Relaxed structures: ZrAg4

Films of ZrAg4 with (110) faces were cut to different thicknesses. Each has the bulk's composition, and bare surfaces. Indices refer to the conventional cell of the ordered crystal (I4/m). On the cubic axes of the simpler crystal in which Zr and Ag aren't told apart, (110) is of the type {210}. The in-plane lattice was held at the bulk's, and all atoms relaxed.

ZrAg4 (I4/m), relaxed in r2SCAN:
{"group": "I4/m", "cell": {"a": 6.61, "c": 4.11}, "sites": [["Ag", "8h", 0.1014, 0.7001, 0.5], ["Zr", "2a", 0, 0, 0]]}

ZrAg4 (I4/m), relaxed in PBEsol:
{"group": "I4/m", "cell": {"a": 6.531, "c": 4.08}, "sites": [["Ag", "8h", 0.1013, 0.7001, 0.5], ["Zr", "2a", 0, 0, 0]]}

The (110) surface of ZrAg4 (I4/m), 4.6 Å film, relaxed in r2SCAN:
5
Lattice="4.1093 0 0 -2.0546 4.6743 0 0 0 16.7107" pbc="T T F"
Ag 0 0.923 6.546
Ag 2.055 2.804 7.325
Zr 2.055 0 8.355
Ag 0 1.87 9.386
Ag 2.055 3.751 10.164

The (110) surface of ZrAg4 (I4/m), 4.6 Å film, relaxed in PBEsol:
5
Lattice="4.0799 0 0 -2.04 4.6182 0 0 0 16.7107" pbc="T T F"
Ag 0 0.91 6.576
Ag 2.04 2.771 7.349
Zr 2.04 0 8.355
Ag 0 1.847 9.361
Ag 2.04 3.708 10.134

The (110) surface of ZrAg4 (I4/m), 9.2 Å film, relaxed in r2SCAN:
10
Lattice="4.1093 0 0 -2.0546 4.6743 0 0 0 21.3313" pbc="T T F"
Ag 0 0.959 6.498
Ag 2.055 2.818 7.383
Zr 0 4.641 8.249
Ag 0 1.871 9.286
Ag 2.055 3.753 10.216
Ag 2.055 0.921 11.115
Ag 0 2.804 12.045
Zr 0 0.033 13.083
Ag 2.055 1.856 13.948
Ag 0 3.715 14.833

The (110) surface of ZrAg4 (I4/m), 9.2 Å film, relaxed in PBEsol:
10
Lattice="4.0799 0 0 -2.04 4.6182 0 0 0 21.3313" pbc="T T F"
Ag 0 0.951 6.556
Ag 2.04 2.789 7.432
Zr 0 4.592 8.283
Ag 0 1.85 9.304
Ag 2.04 3.709 10.222
Ag 2.04 0.909 11.109
Ag 0 2.768 12.027
Zr 0 0.027 13.049
Ag 2.04 1.829 13.899
Ag 0 3.667 14.775

The (110) surface of ZrAg4 (I4/m), 13.9 Å film, relaxed in r2SCAN:
15
Lattice="4.1093 0 0 -2.0546 4.6743 0 0 0 25.9519" pbc="T T F"
Ag 0 0.969 6.471
Ag 2.055 2.814 7.37
Zr 0 4.637 8.21
Ag 0 1.866 9.275
Ag 2.055 3.744 10.167
Ag 2.055 0.918 11.075
Ag 0 2.805 12.063
Zr 0 0 12.976
Ag 2.055 1.87 13.889
Ag 0 3.757 14.877
Ag 0 0.93 15.785
Ag 2.055 2.808 16.676
Zr 2.055 0.038 17.742
Ag 0 1.86 18.582
Ag 2.055 3.705 19.481

The (110) surface of ZrAg4 (I4/m), 13.9 Å film, relaxed in PBEsol:
15
Lattice="4.0799 0 0 -2.04 4.6182 0 0 0 25.9519" pbc="T T F"
Ag 0 0.972 6.556
Ag 2.04 2.795 7.444
Zr 0 4.597 8.271
Ag 0 1.855 9.321
Ag 2.04 3.708 10.202
Ag 2.04 0.913 11.102
Ag 0 2.773 12.072
Zr 0 0 12.976
Ag 2.04 1.846 13.88
Ag 0 3.705 14.85
Ag 0 0.91 15.75
Ag 2.04 2.763 16.631
Zr 2.04 0.021 17.681
Ag 0 1.823 18.508
Ag 2.04 3.646 19.396

The (110) surface of ZrAg4 (I4/m), 18.5 Å film, relaxed in r2SCAN:
20
Lattice="4.1093 0 0 -2.0546 4.6743 0 0 0 30.5725" pbc="T T F"
Ag 0 0.965 6.445
Ag 2.055 2.81 7.342
Zr 0 4.636 8.183
Ag 0 1.869 9.251
Ag 2.055 3.75 10.139
Ag 2.055 0.927 11.048
Ag 0 2.805 12.036
Zr 0 0.004 12.94
Ag 2.055 1.873 13.877
Ag 0 3.749 14.826
Ag 0 0.925 15.747
Ag 2.055 2.801 16.695
Zr 0 4.67 17.632
Ag 0 1.869 18.537
Ag 2.055 3.748 19.524
Ag 2.055 0.924 20.434
Ag 0 2.805 21.322
Zr 0 0.039 22.389
Ag 2.055 1.865 23.23
Ag 0 3.71 24.128

The (110) surface of ZrAg4 (I4/m), 18.5 Å film, relaxed in PBEsol:
20
Lattice="4.0799 0 0 -2.04 4.6182 0 0 0 30.5725" pbc="T T F"
Ag 0 0.981 6.557
Ag 2.04 2.803 7.444
Zr 0 4.608 8.27
Ag 0 1.869 9.322
Ag 2.04 3.724 10.199
Ag 2.04 0.931 11.102
Ag 0 2.781 12.07
Zr 0 0.011 12.968
Ag 2.04 1.855 13.895
Ag 0 3.705 14.83
Ag 0 0.913 15.743
Ag 2.04 2.763 16.678
Zr 0 4.607 17.605
Ag 0 1.837 18.502
Ag 2.04 3.687 19.471
Ag 2.04 0.894 20.374
Ag 0 2.749 21.251
Zr 0 0.01 22.303
Ag 2.04 1.815 23.129
Ag 0 3.638 24.016
